Orthorhombic HfZr2Ta3Mn6 from first principles

HfZr2Ta3Mn6 was modelled from HfTaMn2 (P4/mmm) by replacing 66.7% of the Hf by Zr in an ordered pattern.

Structure relaxed by r2SCAN in our DFT code. Also run on that structure: optB86b-vdW (VASP). Relaxed separately: PBEsol (our DFT code) and the machine-learned potential SevenNet-l3i5.

Computing times, on virtual CPUs of a shared AMD EPYC server
Method | k-points | One run
r2SCAN (our DFT code) | 7×5×7 | 2.1 min on 2 CPUs
PBEsol (our DFT code) | 7×5×7 | 1.9 min on 1 CPU
optB86b-vdW (VASP) | 7×5×7 | not given
r2SCAN (our DFT code, second run) | 7×5×7 | 78 s on 2 CPUs
SevenNet-l3i5 | n/a | under 1 s on 1 CPU
PBEsol+DMFT (w2dynamics) | 8×6×8 | not given
One run is the wall time to compute the 12-atom cell from scratch, at fixed geometry with those k-points, plus any analysis of its bands, orbitals and charges, which differs between methods. DMFT's k-points and times are for primitive cells, which can have fewer atoms, and one run covers its bands and all the iterations of its loop.

r2SCAN tends to overstate a metal's moments. The formation energy's elemental references include antiferromagnetic fcc Mn. The density of states is a broadened average over interpolated bands, and can be 20% or more from the value at the Fermi level itself. The spins were started parallel, and another order may lie lower.

Orthorhombic, Cmmm (No. 65), with a = 4.383 Å, b = 13.139 Å, c = 6.243 Å
Mn 8n (0, 0.3336, 0.264), 4k (0, 0, 0.263)
Zr 4i (0, 0.1659, 0)
Hf 2b (0, 1/2, 0)
Ta 4j (0, 0.1666, 1/2), 2c (0, 1/2, 1/2)

Formation energy (eV/atom): r2SCAN gives −0.015, PBEsol gives −0.183, SevenNet-l3i5 gives −0.132
Spin moment per atom (μB): r2SCAN gives 0.14, PBEsol gives 0.09, optB86b-vdW gives 0.09
Volume per atom (Å³): r2SCAN gives 14.98, PBEsol gives 14.59, SevenNet-l3i5 gives 15.51
Bulk modulus (GPa): PBEsol gives 207, SevenNet-l3i5 gives 172
Density of states within 0.4 eV of E_F (states/eV per atom): r2SCAN gives 0.73, PBEsol gives 0.86, optB86b-vdW gives 0.90
Shear modulus (GPa): PBEsol gives 84, SevenNet-l3i5 gives 24
Debye temperature from elasticity (K): PBEsol gives 367, SevenNet-l3i5 gives 200

It has no band gap in r2SCAN, and the states at the Fermi level are mainly Mn d. Dynamical mean-field theory (PBEsol+DMFT in w2dynamics; U = 6 eV and J = 0.76 eV on Mn d) describes the paramagnet at 600 K. Such results depend on U and J. The paramagnet is a Fermi liquid. It has a mass enhancement of 1.4 and no large unscreened d moment.

At 0 K, r2SCAN finds no imaginary vibration at the zone centre.